Relaxed structures: Ru3RhPt2

One point defect at a time was put into Ru3RhPt2: Pt-on-Ru antisite (next to 3 Rh and 9 Ru); Rh vacancy; Pt vacancy (next to 9 Pt and 3 Ru). The perfect cell has 54 atoms. Its lattice was held, and the atoms relaxed.

A neutral Pt-on-Ru antisite (next to 3 Rh and 9 Ru) in Ru3RhPt2 (P3m1), 54-atom cell, relaxed in r2SCAN:
{"group": "R3m", "cell": {"a": 8.155, "c": 39.891}, "sites": [["Pt", "3a", 0, 0, 0.0851], ["Pt", "3a", 0, 0, 0.4187], ["Pt", "3a", 0, 0, 0.752], ["Pt", "3a", 0, 0, 0.8632], ["Pt", "9b", 0.111, 0.222, 0.3579], ["Pt", "9b", 0.111, 0.5555, 0.3577], ["Pt", "9b", 0.1111, 0.5556, 0.6912], ["Pt", "18c", 0.0001, 0.3336, 0.0852], ["Rh", "9b", 0.1089, 0.5545, 0.4762], ["Rh", "9b", 0.1107, 0.2214, 0.4768], ["Rh", "9b", 0.1111, 0.2221, 0.143], ["Ru", "3a", 0, 0, 0.1967], ["Ru", "3a", 0, 0, 0.301], ["Ru", "3a", 0, 0, 0.5303], ["Ru", "3a", 0, 0, 0.6343], ["Ru", "3a", 0, 0, 0.9677], ["Ru", "9b", 0.1096, 0.5548, 0.5829], ["Ru", "9b", 0.1108, 0.2215, 0.2494], ["Ru", "9b", 0.111, 0.5555, 0.2493], ["Ru", "18c", 0, 0.3333, 0.9677], ["Ru", "18c", 0.0002, 0.3381, 0.8634]]}

A neutral Pt-on-Ru antisite (next to 3 Rh and 9 Ru) in Ru3RhPt2 (P3m1), 54-atom cell, relaxed in PBEsol:
{"group": "R3m", "cell": {"a": 8.119, "c": 39.624}, "sites": [["Pt", "3a", 0, 0, 0.1369], ["Pt", "3a", 0, 0, 0.2482], ["Pt", "3a", 0, 0, 0.5814], ["Pt", "3a", 0, 0, 0.915], ["Pt", "9b", 0.222, 0.111, 0.6419], ["Pt", "9b", 0.2222, 0.4444, 0.9753], ["Pt", "9b", 0.2222, 0.4444, 0.6419], ["Pt", "18c", 0.0002, 0.3334, 0.2483], ["Rh", "9b", 0.2212, 0.4425, 0.8575], ["Rh", "9b", 0.2214, 0.1107, 0.5236], ["Rh", "9b", 0.2222, 0.1111, 0.8573], ["Ru", "3a", 0, 0, 0.0319], ["Ru", "3a", 0, 0, 0.3653], ["Ru", "3a", 0, 0, 0.47], ["Ru", "3a", 0, 0, 0.6986], ["Ru", "3a", 0, 0, 0.8035], ["Ru", "9b", 0.2215, 0.443, 0.7503], ["Ru", "9b", 0.2217, 0.1108, 0.7506], ["Ru", "9b", 0.2221, 0.4443, 0.084], ["Ru", "18c", 0, 0.3334, 0.3653], ["Ru", "18c", 0.0043, 0.3335, 0.4701]]}

A neutral Rh vacancy in Ru3RhPt2 (P3m1), 54-atom cell, relaxed in r2SCAN:
{"group": "R3m", "cell": {"a": 8.155, "c": 39.891}, "sites": [["Pt", "3a", 0, 0, 0.1359], ["Pt", "3a", 0, 0, 0.4689], ["Pt", "3a", 0, 0, 0.803], ["Pt", "9b", 0.2196, 0.1098, 0.8648], ["Pt", "9b", 0.2215, 0.443, 0.8635], ["Pt", "9b", 0.2218, 0.1109, 0.5301], ["Pt", "18c", 0.0002, 0.3334, 0.469], ["Rh", "3a", 0, 0, 0.2543], ["Rh", "3a", 0, 0, 0.5878], ["Rh", "18c", 0.0006, 0.3294, 0.9213], ["Ru", "3a", 0, 0, 0.0267], ["Ru", "3a", 0, 0, 0.3596], ["Ru", "3a", 0, 0, 0.6932], ["Ru", "9b", 0.2173, 0.1086, 0.9741], ["Ru", "9b", 0.2209, 0.4417, 0.9741], ["Ru", "9b", 0.222, 0.111, 0.7453], ["Ru", "9b", 0.222, 0.444, 0.0783], ["Ru", "9b", 0.2221, 0.1111, 0.6407], ["Ru", "9b", 0.2222, 0.4444, 0.7453], ["Ru", "18c", 0.0007, 0.334, 0.6933]]}

A neutral Rh vacancy in Ru3RhPt2 (P3m1), 54-atom cell, relaxed in PBEsol:
{"group": "R3m", "cell": {"a": 8.119, "c": 39.624}, "sites": [["Pt", "3a", 0, 0, 0.1967], ["Pt", "3a", 0, 0, 0.5309], ["Pt", "3a", 0, 0, 0.8638], ["Pt", "9b", 0.1096, 0.5548, 0.47], ["Pt", "9b", 0.1097, 0.2195, 0.1354], ["Pt", "9b", 0.1109, 0.2218, 0.4702], ["Pt", "18c", 0, 0.3336, 0.8641], ["Rh", "3a", 0, 0, 0.4125], ["Rh", "3a", 0, 0, 0.746], ["Rh", "18c", 0.0034, 0.336, 0.7458], ["Ru", "3a", 0, 0, 0.3067], ["Ru", "3a", 0, 0, 0.6403], ["Ru", "3a", 0, 0, 0.9734], ["Ru", "9b", 0.1085, 0.5542, 0.3594], ["Ru", "9b", 0.1088, 0.2176, 0.0262], ["Ru", "9b", 0.1107, 0.5553, 0.2546], ["Ru", "9b", 0.111, 0.222, 0.2543], ["Ru", "9b", 0.111, 0.2221, 0.3594], ["Ru", "9b", 0.1111, 0.2222, 0.921], ["Ru", "18c", 0.0001, 0.3327, 0.9733]]}

A neutral Pt vacancy (next to 9 Pt and 3 Ru) in Ru3RhPt2 (P3m1), 54-atom cell, relaxed in r2SCAN:
{"group": "R3m", "cell": {"a": 8.155, "c": 39.891}, "sites": [["Pt", "3a", 0, 0, 0.1357], ["Pt", "3a", 0, 0, 0.4691], ["Pt", "9b", 0.2209, 0.1105, 0.8618], ["Pt", "9b", 0.2216, 0.4433, 0.8625], ["Pt", "9b", 0.2221, 0.4442, 0.1958], ["Pt", "18c", 0.0095, 0.3428, 0.4687], ["Rh", "3a", 0, 0, 0.2543], ["Rh", "3a", 0, 0, 0.5876], ["Rh", "3a", 0, 0, 0.9207], ["Rh", "18c", 0.0001, 0.3329, 0.9211], ["Ru", "3a", 0, 0, 0.0274], ["Ru", "3a", 0, 0, 0.3608], ["Ru", "3a", 0, 0, 0.6939], ["Ru", "9b", 0.2184, 0.1092, 0.746], ["Ru", "9b", 0.2215, 0.4429, 0.746], ["Ru", "9b", 0.2218, 0.1109, 0.3079], ["Ru", "9b", 0.2218, 0.1109, 0.6411], ["Ru", "9b", 0.2221, 0.111, 0.4128], ["Ru", "9b", 0.2222, 0.4444, 0.6413], ["Ru", "18c", 0.0001, 0.3337, 0.3606]]}

A neutral Pt vacancy (next to 9 Pt and 3 Ru) in Ru3RhPt2 (P3m1), 54-atom cell, relaxed in PBEsol:
{"group": "R3m", "cell": {"a": 8.119, "c": 39.624}, "sites": [["Pt", "3a", 0, 0, 0.5308], ["Pt", "3a", 0, 0, 0.8641], ["Pt", "9b", 0.1099, 0.5549, 0.4709], ["Pt", "9b", 0.1104, 0.2208, 0.1383], ["Pt", "9b", 0.1108, 0.5554, 0.1376], ["Pt", "18c", 0, 0.3246, 0.1977], ["Rh", "3a", 0, 0, 0.0796], ["Rh", "3a", 0, 0, 0.4127], ["Rh", "3a", 0, 0, 0.7461], ["Rh", "18c", 0.0005, 0.3338, 0.746], ["Ru", "3a", 0, 0, 0.306], ["Ru", "3a", 0, 0, 0.6392], ["Ru", "3a", 0, 0, 0.9726], ["Ru", "9b", 0.1093, 0.2185, 0.2537], ["Ru", "9b", 0.1094, 0.5547, 0.587], ["Ru", "9b", 0.1109, 0.2218, 0.3591], ["Ru", "9b", 0.1109, 0.2219, 0.6923], ["Ru", "9b", 0.1111, 0.5555, 0.6922], ["Ru", "9b", 0.1111, 0.5556, 0.2535], ["Ru", "18c", 0.0003, 0.3335, 0.9727]]}

A neutral Pt vacancy (next to 9 Pt and 3 Ru) in Ru3RhPt2 (P3m1), 54-atom cell, relaxed in r2SCAN+D3(BJ):
{"group": "R3m", "cell": {"a": 8.124, "c": 39.707}, "sites": [["Pt", "3a", 0, 0, 0.5308], ["Pt", "3a", 0, 0, 0.8642], ["Pt", "9b", 0.11, 0.555, 0.4709], ["Pt", "9b", 0.1104, 0.2207, 0.1383], ["Pt", "9b", 0.1108, 0.5554, 0.1375], ["Pt", "18c", 0, 0.3238, 0.1978], ["Rh", "3a", 0, 0, 0.0794], ["Rh", "3a", 0, 0, 0.4125], ["Rh", "3a", 0, 0, 0.7458], ["Rh", "18c", 0.0005, 0.3337, 0.7458], ["Ru", "3a", 0, 0, 0.3061], ["Ru", "3a", 0, 0, 0.6392], ["Ru", "3a", 0, 0, 0.9726], ["Ru", "9b", 0.1091, 0.2182, 0.2538], ["Ru", "9b", 0.1097, 0.5548, 0.5872], ["Ru", "9b", 0.1109, 0.2218, 0.3589], ["Ru", "9b", 0.1109, 0.2219, 0.6922], ["Ru", "9b", 0.111, 0.2221, 0.587], ["Ru", "9b", 0.1111, 0.5555, 0.6921], ["Ru", "18c", 0.0004, 0.3335, 0.9727]]}
